Relaxed structures: GeSi3O8

In GeSi3O8, a fraction x of the Si atoms was replaced by Sn. Every composition used one cell of 12 atoms with 3 of these sites, and the atoms and the lattice relaxed.

GeSn3O8 (P3), unstable to distortion according to a learned potential, relaxed in PBE (VASP):
{"group": "P3", "cell": {"a": 5.599, "c": 10.123}, "sites": [["Ge", "1b", "1/3", "2/3", 0.0645], ["O", "1b", "1/3", "2/3", 0.2364], ["O", "1c", "2/3", "1/3", 0.7555], ["O", "3d", 0.0228, 0.3825, 0.0066], ["O", "3d", 0.3437, 0.3432, 0.4951], ["Sn", "1b", "1/3", "2/3", 0.4275], ["Sn", "1c", "2/3", "1/3", 0.5647], ["Sn", "1c", "2/3", "1/3", 0.9464]]}
